Computed properties of TaPtCoZn (F-43m)

This crystal was derived from TaRhCoZn (F-43m) by replacing Rh by Pt.

Method
Structure relaxed by PBEsol in the program VASP. Also run on that structure: the hybrid HSE06 (VASP). Relaxed separately: the machine-learned potential PET-OMat-S and r2SCAN (GPAW).

Computing times, on virtual CPUs of a shared Intel Xeon server
Method | k-points | One run
PBEsol (VASP) | 10×10×10 | not given
r2SCAN (GPAW) | 10×10×10 | 5 min on 8 CPUs
rMS-RPBEl (VASP) | 10×10×10 | not given
HSE06 (VASP) | 8×8×8 | not given
MN12-SX (VASP) | 8×8×8 | not given
RPA@PBEsol (VASP) | n/a | not given
PET-OMat-S | n/a | under 1 s on 1 CPU
PBEsol+DMFT (w2dynamics) | 18×18×18 | not given
One run is the wall time to compute the 4-atom cell from scratch, at fixed geometry with those k-points, plus any analysis of its bands, orbitals and charges, which differs between methods. HSE06 (VASP) takes its exact exchange from every second k-point along each axis. MN12-SX (VASP) takes its exact exchange from every second k-point along each axis. The RPA's time for a cell covers about twenty starts of its program, on the primitive cell and several k-meshes, which count as one run. DMFT's k-points and times are for primitive cells, which can have fewer atoms, and one run covers its bands and all the iterations of its loop.

HSE06 tends to make a metal's bands too wide and its moments too large, so a GGA is often nearer to measurement. The density of states is a broadened average over interpolated bands, and can be 20% or more from the value at the Fermi level itself. Bulk TaPtCoZn was computed with parallel spins. At its relaxed geometry under PBEsol, the lower of two antiparallel starts ends about 75 meV per magnetic atom lower, so the moment, gap and stability given are not the ground state's.

Properties
Property | PBEsol | HSE06 | PET-OMat-S | r2SCAN
Formation energy (eV/atom) | −0.331 | n/a | −0.357 | n/a
Spin moment per atom (μB) | 0.38 | 0.50 | n/a | 0.49
Volume per atom (Å³) | 14.15 | n/a | 14.74 | 14.56
Bulk modulus (GPa) | n/a | n/a | 199 | 208
Density of states at E_F (states/eV per atom) | 0.78 | 0.06 | n/a | 0.19
Shear modulus (GPa) | n/a | n/a | 50 | 72
Debye temperature from elasticity (K) | n/a | n/a | 257 | 307

It has no band gap in PBEsol. It has none in HSE06 or MN12-SX either. All-electron LDA in the program FLEUR disagrees on the spin moment per atom, giving 0.16 μB. Dynamical mean-field theory (PBEsol+DMFT in w2dynamics; U = 7.3 eV and J = 0.88 eV on Co d) describes the paramagnet at 600 K. Such results depend on U and J. The paramagnet is a bad metal, in which d electrons of Co scatter too strongly to form quasiparticles, so it has no mass enhancement. It has unscreened d moments of up to 1.2 μB.

Stability
At 0 K, PBEsol finds it unstable against strain, though r2SCAN finds no imaginary vibration at the zone centre. The RPA's numerical error is about 5 meV per atom in a crystal with a clear gap and 15 in one without (40 in a magnetic metal), or at times three times that, so it doesn't resolve smaller differences. Its formation energies count from magnetic elements whose own energies can be 0.1 to 0.2 eV per atom off. In RPA@PBEsol (VASP), at the PBEsol geometry and so with some strain energy, this crystal's formation energy from the elements is −0.351 eV/atom.

Structure
data_TaPtCoZn
_symmetry_space_group_name_H-M 'F-43m'
_symmetry_Int_Tables_number 216
_cell_length_a 6.095
_cell_length_b 6.095
_cell_length_c 6.095
_cell_angle_alpha 90
_cell_angle_beta 90
_cell_angle_gamma 90
loop_
_atom_site_label
_atom_site_fract_x
_atom_site_fract_y
_atom_site_fract_z
Co1 0.25 0.25 0.25
Zn1 0 0 0.5
Pt1 0.25 0.25 0.75
Ta1 0 0 0